Crystal record: Ba2Cu3As2O2 (I4/mmm)

Ba2Cu3As2O2 was built from Ba2Zn3As2O2 (I4/mmm) by replacing Zn by Cu.

PBEsol: plane-wave DFT, gave the structure
PET-OMat-S: machine-learned potential, relaxed for itself

Computing times, on virtual CPUs of a shared Intel Xeon (Granite Rapids) server
Method | k-points | One run
PBEsol | 7×7×7 | 34 s on 1 CPU
r2SCAN | 7×7×7 | 74 s on 1 CPU
PET-OMat-S | n/a | under 1 s on 1 CPU
One run is the wall time to compute the 9-atom cell from scratch, at fixed geometry with those k-points, plus any analysis of its bands, orbitals and charges, which differs between methods.

The density of states is a broadened average over interpolated bands, and can be 20% or more from the value at the Fermi level itself. PBEsol: This metal's phonons change too much with the k-mesh or smearing to give.

data_Ba2Cu3As2O2
_symmetry_space_group_name_H-M 'I4/mmm'
_symmetry_Int_Tables_number 139
_cell_length_a 4.056
_cell_length_b 4.056
_cell_length_c 19.42
_cell_angle_alpha 90
_cell_angle_beta 90
_cell_angle_gamma 90
loop_
_atom_site_label
_atom_site_fract_x
_atom_site_fract_y
_atom_site_fract_z
O1 0 0.5 0
Cu1 0 0 0
Cu2 0 0.5 0.25
As1 0 0 0.1837
Ba1 0 0 0.4101

Property | Method and value
Formation energy (eV/atom) | PBEsol gives −1.081
Volume per atom (Å³) | PBEsol gives 17.74, PET-OMat-S gives 18.74
Bulk modulus (GPa) | PBEsol gives 70, PET-OMat-S gives 64
Density of states at E_F (states/eV per atom) | PBEsol gives 0.48

It has no band gap in PBEsol, and the states at the Fermi level are mainly Cu d and As p. With 9×9×9 k-points in place of 7×7×7, PBEsol gives a density of states at E_F of 0.52 states/eV per atom.

At 0 K, PBEsol finds no imaginary vibration at the zone centre.